Relaxed structures: Ga5Al3N4P4

In Ga5Al3N4P4, every P atom was replaced by As or Sb. Each began in the structure of Ga5Al3N4P4, and the atoms and the lattice relaxed within its symmetry.

Ga5Al3N4P4 (R3m), relaxed in PBEsol (VASP):
{"group": "R3m", "cell": {"a": 3.495, "c": 69.734}, "sites": [["Al", "3a", 0, 0, 0.1195], ["Al", "3a", 0, 0, 0.2626], ["Al", "3a", 0, 0, 0.7379], ["Ga", "3a", 0, 0, 0.0002], ["Ga", "3a", 0, 0, 0.3693], ["Ga", "3a", 0, 0, 0.5008], ["Ga", "3a", 0, 0, 0.6311], ["Ga", "3a", 0, 0, 0.8815], ["N", "3a", 0, 0, 0.0281], ["N", "3a", 0, 0, 0.2895], ["N", "3a", 0, 0, 0.3975], ["N", "3a", 0, 0, 0.6589], ["P", "3a", 0, 0, 0.1532], ["P", "3a", 0, 0, 0.5339], ["P", "3a", 0, 0, 0.7717], ["P", "3a", 0, 0, 0.9144]]}

Ga5Al3N4As4 (R3m), relaxed in PBEsol (VASP):
{"group": "R3m", "cell": {"a": 3.569, "c": 71.577}, "sites": [["Al", "3a", 0, 0, 0.1183], ["Al", "3a", 0, 0, 0.2651], ["Al", "3a", 0, 0, 0.7355], ["As", "3a", 0, 0, 0.1524], ["As", "3a", 0, 0, 0.5344], ["As", "3a", 0, 0, 0.7697], ["As", "3a", 0, 0, 0.9161], ["Ga", "3a", 0, 0, 0.0003], ["Ga", "3a", 0, 0, 0.3682], ["Ga", "3a", 0, 0, 0.5008], ["Ga", "3a", 0, 0, 0.6324], ["Ga", "3a", 0, 0, 0.8829], ["N", "3a", 0, 0, 0.0275], ["N", "3a", 0, 0, 0.2912], ["N", "3a", 0, 0, 0.3957], ["N", "3a", 0, 0, 0.6594]]}

Ga5Al3N4Sb4 (R3m), unstable to distortion according to a learned potential, relaxed in PBEsol (VASP):
{"group": "R3m", "cell": {"a": 3.169, "c": 95.841}, "sites": [["Al", "3a", 0, 0, 0.2766], ["Al", "3a", 0, 0, 0.7177], ["Al", "3a", 0, 0, 0.886], ["Ga", "3a", 0, 0, 0.107], ["Ga", "3a", 0, 0, 0.3576], ["Ga", "3a", 0, 0, 0.4969], ["Ga", "3a", 0, 0, 0.6366], ["Ga", "3a", 0, 0, 0.9972], ["N", "3a", 0, 0, 0.3373], ["N", "3a", 0, 0, 0.6161], ["N", "3a", 0, 0, 0.6977], ["N", "3a", 0, 0, 0.9768], ["Sb", "3a", 0, 0, 0.077], ["Sb", "3a", 0, 0, 0.2479], ["Sb", "3a", 0, 0, 0.4657], ["Sb", "3a", 0, 0, 0.856]]}

Ga5Al3N4As4 (R3m), held on the lattice of Ga5Al3N4P4, relaxed in r2SCAN (VASP):
{"group": "R3m", "cell": {"a": 3.509, "c": 69.55}, "sites": [["Al", "3a", 0, 0, 0.2643], ["Al", "3a", 0, 0, 0.7351], ["Al", "3a", 0, 0, 0.8818], ["As", "3a", 0, 0, 0.0839], ["As", "3a", 0, 0, 0.2302], ["As", "3a", 0, 0, 0.4658], ["As", "3a", 0, 0, 0.8478], ["Ga", "3a", 0, 0, 0.1172], ["Ga", "3a", 0, 0, 0.3679], ["Ga", "3a", 0, 0, 0.4993], ["Ga", "3a", 0, 0, 0.6317], ["Ga", "3a", 0, 0, 0.9998], ["N", "3a", 0, 0, 0.3404], ["N", "3a", 0, 0, 0.6039], ["N", "3a", 0, 0, 0.7087], ["N", "3a", 0, 0, 0.9722]]}

Ga5Al3N4As4 (R3m), held on the lattice of Ga5Al3N4P4, relaxed in PBEsol (VASP):
{"group": "R3m", "cell": {"a": 3.497, "c": 69.679}, "sites": [["Al", "3a", 0, 0, 0.1182], ["Al", "3a", 0, 0, 0.2654], ["Al", "3a", 0, 0, 0.7351], ["As", "3a", 0, 0, 0.1521], ["As", "3a", 0, 0, 0.5343], ["As", "3a", 0, 0, 0.7693], ["As", "3a", 0, 0, 0.9162], ["Ga", "3a", 0, 0, 0.0002], ["Ga", "3a", 0, 0, 0.368], ["Ga", "3a", 0, 0, 0.5009], ["Ga", "3a", 0, 0, 0.6324], ["Ga", "3a", 0, 0, 0.883], ["N", "3a", 0, 0, 0.0277], ["N", "3a", 0, 0, 0.2918], ["N", "3a", 0, 0, 0.3958], ["N", "3a", 0, 0, 0.6598]]}
